Relaxed structures: Al6P5N

In Al6P5N, one P atom in 15 (site 1 of 2) was replaced by C, O or S. All runs used one cell of 36 atoms, in which the atoms and the lattice relaxed.

C substituting for P (site 1 of 2) in Al6P5N (P31m), 1 in 15, relaxed in r2SCAN (VASP):
36
Lattice="-3.1848 -5.5162 6.0586 6.377 0 6.0626 -3.1885 5.5226 6.0626" pbc="T T T"
P 2.121 0.001 2.233
P -1.059 1.837 2.233
N -1.077 -1.865 2.394
C -2.055 -3.559 5.325
P 0.942 -1.843 5.317
P -2.067 -0.106 5.317
P 4.369 -0.067 5.319
P 1.12 1.94 5.293
P -2.243 3.751 5.319
Al 2.155 0.006 6.038
Al -1.072 1.869 6.038
Al -1.193 -2.067 6.316
N -1.093 -1.893 8.292
P 2.176 -3.682 8.406
P -4.276 0.043 8.406
P 2.118 -0.009 8.366
P -1.067 1.83 8.366
N 2.125 3.681 8.356
Al -1.991 -3.448 9
Al 0.731 -1.866 8.962
Al -1.982 -0.3 8.962
Al 4.4 -0.249 9.025
Al 1.213 2.1 8.991
Al -2.415 3.686 9.025
P 0.983 -1.877 11.342
P -2.117 -0.088 11.342
P 1.13 1.957 11.352
Al 2.44 -3.651 11.977
Al -4.382 0.288 11.977
Al 2.111 0.003 12.125
Al -1.053 1.83 12.125
Al -1.051 -1.82 12.5
Al 2.114 3.661 12.597
Al 0.773 -1.843 15.07
Al -1.982 -0.252 15.07
Al 1.218 2.109 15.443

C substituting for P (site 1 of 2) in Al6P5N (P31m), 1 in 15, relaxed in PBEsol (VASP):
36
Lattice="-3.184 -5.5149 6.0524 6.3743 0.0014 6.0571 -3.1859 5.521 6.0571" pbc="T T T"
P 2.122 -0.001 2.228
P -1.062 1.837 2.228
N -1.079 -1.869 2.401
C -2.051 -3.553 5.32
P 0.937 -1.838 5.315
P -2.06 -0.107 5.315
P 4.376 -0.07 5.316
P 1.124 1.947 5.288
P -2.249 3.755 5.316
Al 2.16 0.008 6.033
Al -1.072 1.874 6.033
Al -1.195 -2.07 6.317
N -1.095 -1.896 8.28
P 2.182 -3.682 8.404
P -4.279 0.049 8.404
P 2.116 -0.012 8.366
P -1.068 1.827 8.366
N 2.126 3.683 8.351
Al 0.727 -1.87 8.943
Al -1.983 -0.306 8.943
Al -1.991 -3.449 8.989
Al 4.399 -0.247 9.017
Al 1.214 2.102 8.974
Al -2.413 3.687 9.017
P 0.978 -1.882 11.324
P -2.119 -0.094 11.324
P 1.134 1.964 11.333
Al 2.442 -3.647 11.958
Al -4.379 0.291 11.958
Al 2.107 0.003 12.11
Al -1.051 1.826 12.11
Al -1.047 -1.813 12.494
Al 2.111 3.656 12.598
Al 0.771 -1.841 15.055
Al -1.98 -0.253 15.055
Al 1.223 2.119 15.436

O substituting for P (site 1 of 2) in Al6P5N (P31m), 1 in 15, relaxed in r2SCAN (VASP):
36
Lattice="-3.1934 -5.5312 6.1591 6.3577 -0.0253 6.1197 -3.2008 5.4932 6.1197" pbc="T T T"
N -1.054 -1.825 2.265
P 2.123 -0.02 2.339
P -1.079 1.828 2.339
P 4.37 -0.018 5.345
P -2.2 3.775 5.345
P 0.86 -1.901 5.36
P -2.076 -0.206 5.36
P 1.098 1.902 5.382
O -2.1 -3.636 6.088
Al 2.125 -0.04 6.075
Al -1.097 1.82 6.075
Al -1.193 -2.066 6.518
P 2.108 -3.711 8.42
P 2.096 -0.052 8.424
P -4.268 -0.03 8.42
P -1.093 1.789 8.424
N 2.107 3.65 8.422
N -1.105 -1.914 8.462
Al 0.732 -1.888 9.114
Al -2.001 -0.31 9.114
Al 4.365 -0.314 9.103
Al 1.191 2.062 9.063
Al -2.455 3.623 9.103
Al -2.004 -3.472 9.199
P 1.108 1.919 11.434
P 0.992 -1.938 11.492
P -2.174 -0.109 11.492
Al 2.089 -0.033 12.176
Al -1.073 1.793 12.176
Al 2.382 -3.679 12.278
Al -4.377 0.223 12.278
Al -1.076 -1.864 12.643
Al 2.121 3.674 12.572
Al 1.189 2.06 15.108
Al 0.73 -1.877 15.258
Al -1.99 -0.306 15.258

O substituting for P (site 1 of 2) in Al6P5N (P31m), 1 in 15, relaxed in PBEsol (VASP):
36
Lattice="-3.1971 -5.5376 6.1341 6.3823 -0.0522 6.0797 -3.2363 5.5011 6.0797" pbc="T T T"
N -1.058 -1.833 2.28
P 2.12 -0.02 2.317
P -1.078 1.826 2.317
P 0.862 -1.91 5.346
P -2.085 -0.209 5.346
P 4.381 -0.036 5.312
P -2.222 3.775 5.312
P 1.089 1.886 5.365
O -2.099 -3.636 5.934
Al 2.137 -0.055 6.05
Al -1.116 1.823 6.05
Al -1.201 -2.08 6.482
P 2.104 -3.735 8.417
N -1.114 -1.93 8.42
P 2.106 -0.067 8.401
P -4.287 -0.046 8.417
P -1.111 1.79 8.401
N 2.094 3.628 8.38
Al 1.179 2.041 9.015
Al 0.721 -1.892 9.076
Al -1.999 -0.322 9.076
Al 4.381 -0.335 9.054
Al -2.481 3.627 9.054
Al -2.011 -3.483 9.165
P 0.982 -1.953 11.448
P -2.182 -0.126 11.448
P 1.105 1.913 11.392
Al 2.096 -0.045 12.117
Al -1.087 1.793 12.117
Al 2.402 -3.694 12.182
Al -4.4 0.233 12.182
Al 2.127 3.685 12.5
Al -1.087 -1.882 12.586
Al 1.16 2.01 14.812
Al 0.715 -1.929 15.171
Al -2.028 -0.345 15.171

S substituting for P (site 1 of 2) in Al6P5N (P31m), 1 in 15, relaxed in r2SCAN (VASP):
36
Lattice="-3.2155 -5.5695 6.0838 6.475 -0.0306 6.0791 -3.264 5.5922 6.0791" pbc="T T T"
N -1.077 -1.865 2.33
P 2.153 0.012 2.309
P -1.066 1.87 2.309
S -2.1 -3.638 5.337
P 0.967 -1.89 5.324
P -2.12 -0.107 5.324
P 4.379 -0.126 5.318
P 1.12 1.939 5.324
P -2.299 3.729 5.318
Al 2.158 -0.009 6.048
Al -1.087 1.864 6.048
Al -1.049 -1.817 6.468
P 2.175 -3.727 8.423
N -1.073 -1.859 8.381
P -4.315 0.02 8.423
P 2.16 -0.001 8.393
P -1.081 1.87 8.393
N 2.14 3.707 8.389
Al 0.779 -1.859 9.034
Al -1.999 -0.254 9.034
Al 4.464 -0.291 9.027
Al 1.221 2.114 9.035
Al -2.484 3.72 9.027
Al -1.988 -3.443 9.053
P 0.974 -1.859 11.408
P -2.096 -0.086 11.408
P 1.124 1.947 11.41
Al 2.118 -3.726 12.142
Al -4.286 -0.029 12.142
Al 2.153 0.003 12.146
Al -1.074 1.866 12.146
Al -1.079 -1.868 12.545
Al 2.142 3.71 12.546
Al 1.212 2.099 15.048
Al 0.767 -1.877 15.106
Al -2.009 -0.275 15.106

S substituting for P (site 1 of 2) in Al6P5N (P31m), 1 in 15, relaxed in PBEsol (VASP):
36
Lattice="-3.2147 -5.5681 6.0735 6.4769 -0.0329 6.0684 -3.267 5.5927 6.0684" pbc="T T T"
N -1.076 -1.864 2.332
P 2.153 0.012 2.311
P -1.066 1.87 2.311
S -2.098 -3.633 5.324
P 0.968 -1.891 5.311
P -2.122 -0.108 5.311
P 4.383 -0.133 5.306
P 1.12 1.94 5.313
P -2.307 3.729 5.306
Al 2.16 -0.01 6.036
Al -1.089 1.866 6.036
Al -1.049 -1.817 6.457
P 2.173 -3.728 8.42
N -1.073 -1.859 8.367
P -4.315 0.018 8.42
P 2.161 -0.002 8.386
P -1.082 1.871 8.386
N 2.139 3.704 8.377
Al -1.986 -3.44 9.035
Al 0.776 -1.857 9.013
Al -1.996 -0.257 9.013
Al 4.467 -0.294 9.006
Al 1.221 2.114 9.016
Al -2.488 3.722 9.006
P 0.968 -1.856 11.384
P -2.091 -0.089 11.384
P 1.126 1.951 11.389
Al 2.121 -3.725 12.115
Al -4.286 -0.026 12.115
Al 2.153 0.004 12.127
Al -1.073 1.866 12.127
Al -1.079 -1.869 12.529
Al 2.141 3.709 12.533
Al 1.211 2.098 15.021
Al 0.764 -1.881 15.075
Al -2.011 -0.279 15.075
